Crystal record: TiNi2Au (P4/mmm)

TiNi2Au was built from TiPd3 (Pm-3m) by replacing 66.7% of the Pd by Ni in an ordered pattern, then replacing Pd by Au.

How was it computed?
The geometry is from r2SCAN (VASP, 450 eV cutoff) under symmetry constraints. Single-point runs followed with the hybrid HSE06 (VASP). Values from PBEsol (VASP) follow a separate relaxation.

Computing times, on virtual CPUs of a shared Intel Xeon server
Method | k-points | One run
r2SCAN (VASP) | 10×10×10 | not given
r2SCAN (GPAW) | 10×10×10 | 1.7 min on 8 CPUs
PBEsol (VASP) | 10×10×10 | not given
LAK (VASP) | 10×10×10 | not given
mBEEF (VASP) | 10×10×10 | not given
HSE06 (VASP) | 10×10×10 | not given
RPA@r2SCAN (VASP) | n/a | not given
One run is the wall time to compute the 4-atom cell from scratch, at fixed geometry with those k-points, plus any analysis of its bands, orbitals and charges, which differs between methods. HSE06 (VASP) takes its exact exchange from every second k-point along each axis. The RPA's time for a cell covers about twenty starts of its program, on the primitive cell and several k-meshes, which count as one run.

A machine-learned potential finds that this structure, once disturbed, distorts and gains at least 6 meV per atom. The properties listed below are for a state with no moment on Ni. HSE06 tends to make a metal's bands too wide and its moments too large, so a GGA is often nearer to measurement. The density of states is a broadened average over interpolated bands, and can be 20% or more from the value at the Fermi level itself.

Where are the atoms?
The crystal is tetragonal (P4/mmm). Its primitive cell in extended XYZ format, in Å:
4
Lattice="3.9412 0 0 0 3.9412 0 0 0 3.4273" pbc="T T T"
Ti 0 0 0
Ni 0 1.971 1.714
Ni 1.971 0 1.714
Au 1.971 1.971 0

What does the calculation predict?
Property | r2SCAN | HSE06 | PBEsol
Formation energy (eV/atom) | −0.265 | n/a | −0.308
Volume per atom (Å³) | 13.31 | n/a | 13.06
Bulk modulus (GPa) | 195 | n/a | 200
Density of states at E_F (states/eV per atom) | 1.30 | 0.67 | 1.48
Shear modulus (GPa) | 64 | n/a | 63
Debye temperature from elasticity (K) | 336 | n/a | 333

It has no band gap in r2SCAN, and the states at the Fermi level are mainly Ti d and Ni d. It has none in HSE06 either. The machine-learned potential SevenNet-0 disagrees on the shear modulus, giving 44 GPa. The force field EAM has no result, as it relaxes the parent to another structure.

What is known of its stability?
At 0 K, PBEsol finds no imaginary vibration at the zone centre. The RPA's numerical error is about 5 meV per atom in a crystal with a clear gap and 15 in one without, or at times three times that, so it doesn't resolve smaller differences. Its formation energies count from magnetic elements whose own energies can be 0.1 to 0.2 eV per atom off. In RPA@r2SCAN (VASP), at the r2SCAN geometry, this crystal's formation energy from the elements is −0.254 eV/atom.